Crystal record: Ni3Al2O6 (Pnnm)

The starting structure is that of Mg3B2O6 (Pnnm), with Mg replaced by Ni, and B replaced by Al.

Method
VASP relaxed the atoms and the lattice in PBE+U, with PBE PAW potentials (O, Al, Ni_pv), a 520 eV cutoff, Gaussian smearing of 0.05 eV, U = 6.2 eV on Ni d and 5×4×3 k-points along the computed cell's own vectors. r2SCAN was run once at that geometry, with no U, from the same starting spins. The spins are collinear and spin–orbit coupling is left out, so no moment has an orbital part. An atom's moment is the part within a sphere round it, so the atoms' moments needn't add up to the cell's. In a test, such moments on V to Ni lay typically 0.2 to 0.4 μB from measured ordered moments. In a test, a search of spin orders like the one below ended with antiparallel spins for three in four known antiferromagnets, and with parallel ones for seven in eight ferromagnets.

Computing times, on virtual CPUs of a shared Intel Xeon server
Method | k-points | Work | Runs | Total CPU time
PBE+U (VASP) | 5×4×3 | 1 cell of 22 atoms, relaxed | 6 | 2.9 h
r2SCAN (VASP) | 5×4×3 | 1 cell of 22 atoms, fixed geometry | 1 | 43 min
A total includes any relaxation, mostly from another method's geometry, and further runs for band edges, spin states, other properties or references, whose cells and meshes can differ.

The PBE+U formation energy is against the pure elements, each relaxed by the same method but with no U on Ni. It includes the fitted corrections of Wang et al. (2021) that the Materials Project uses: −0.687 eV for each O and −2.541 eV for each Ni. In a test on known compounds, such values lay typically 0.05 eV per atom from measured enthalpies, and over 0.18 in one case of ten. It doesn't show whether the crystal is stable against other compounds.

Structure
The crystal is orthorhombic (Pnnm). Its 22-atom cell in fractional coordinates:
a, b, c = 4.918, 5.56, 8.807 Å; α, β, γ = 90°, 90°, 90°
O 0.2447 0.8363 0.1567
O 0.7447 0.6637 0.3433
O 0.2447 0.8363 0.8433
O 0.7553 0.1637 0.8433
O 0.7447 0.6637 0.6567
O 0.2553 0.3363 0.6567
O 0.2558 0.3926 0
O 0.7558 0.1074 0.5
O 0.2442 0.8926 0.5
O 0.7442 0.6074 0
O 0.7553 0.1637 0.1567
O 0.2553 0.3363 0.3433
Al 0.0993 0.2045 0.5
Al 0.4007 0.7045 0
Al 0.9007 0.7955 0.5
Al 0.5993 0.2955 0
Ni 0 0.5 0.8058
Ni 0.5 0 0.6942
Ni 0 0.5 0.1942
Ni 0.5 0 0.3058
Ni 0.5 0.5 0.5
Ni 0 0 0

Spin moments in μB, in the same order of atoms:
PBE+U: 0.03 −0.03 0.03 0.03 −0.03 −0.03 0.06 −0.06 −0.06 0.06 0.03 −0.03 0.00 0.00 0.00 0.00 1.79 −1.79 1.79 −1.79 −1.77 1.77
r2SCAN: 0.05 −0.05 0.05 0.05 −0.05 −0.05 0.08 −0.08 −0.08 0.08 0.05 −0.05 0.00 0.00 0.00 0.00 1.67 −1.67 1.67 −1.67 −1.66 1.66

Results
Property | Method and value
Net spin moment of the 22-atom cell | PBE+U gives 0.00 μB, r2SCAN gives 0.00 μB
Formation energy | PBE+U gives −2.048 eV/atom
Volume | PBE+U gives 10.94 Å³ per atom

In PBE+U the state given has antiparallel spins that cancel, and a gap at the computed k-points. Its spins started with sizes of 3 μB on Ni. The crystal was first relaxed from a start with parallel spins, and two other patterns of signs were then tried at that geometry. The lower lay 8 meV per atom of Ni below the first state, so it was relaxed in its turn and is the one given. The first had parallel spins, with a net moment of 12.00 μB for this cell. So small a difference leaves the true order open. The relaxation kept the symmetry of the atoms and their starting spins. Any distortions of under 0.02 Å were then averaged out.